Hf2ZrTa3Cu2 (I4mm)

Hf2ZrTa3Cu2 was modelled from HfZr2Cu (P4/mmm) by replacing 75% of the Zr by Ta in an ordered pattern.

How was it computed?
Structure relaxed by r2SCAN in our DFT code. Relaxed separately: PBEsol (our DFT code), the machine-learned potential PET-OMat-S and BEEF-vdW (VASP).

Computing times, on virtual CPUs of a shared AMD EPYC server
Method | k-points | One run
r2SCAN (our DFT code) | 8×8×8 | 87 s on 1 CPU
PBEsol (our DFT code) | 8×8×8 | 60 s on 1 CPU
BEEF-vdW (VASP) | 8×8×8 | not given
r2SCAN+SOC (our DFT code) | 8×8×8 | 2.3 min on 2 CPUs
PET-OMat-S | n/a | under 1 s on 1 CPU
One run is the wall time to compute the 8-atom cell from scratch, at fixed geometry with those k-points, plus any analysis of its bands, orbitals and charges, which differs between methods.

BEEF-vdW is a GGA with nonlocal correlation for dispersion forces, fitted with surface chemistry in mind. The density of states is a broadened average over interpolated bands, and can be 20% or more from the value at the Fermi level itself.

Where are the atoms?
{"space_group": "I4mm (No. 107)", "abc_angstrom": [4.279, 4.279, 15.838], "angles": [90, 90, 90], "sites": [["Cu", "4b", 0, 0.5, 0.2457], ["Ta", "2a", 0, 0, 0.141], ["Ta", "2a", 0, 0, 0.6396], ["Ta", "2a", 0, 0, 0.3646], ["Zr", "2a", 0, 0, 0.8574], ["Hf", "4b", 0, 0.5, 0.003]]}

What is known of its stability?
At 0 K, r2SCAN finds no imaginary vibration at the zone centre. In r2SCAN it is unstable against its elements.

What does the calculation predict?
Formation energy (eV/atom): r2SCAN gives 0.117, PBEsol gives 0.107, PET-OMat-S gives 0.088, BEEF-vdW gives 0.114
Volume per atom (Å³): r2SCAN gives 18.13, PBEsol gives 17.53, PET-OMat-S gives 18.38, BEEF-vdW gives 18.49
Bulk modulus (GPa): PBEsol gives 151, PET-OMat-S gives 142
Density of states within 0.4 eV of E_F (states/eV per atom): r2SCAN gives 0.91, PBEsol gives 0.98, BEEF-vdW gives 1.00
Shear modulus (GPa): PBEsol gives 40, PET-OMat-S gives 58

It has no band gap in r2SCAN.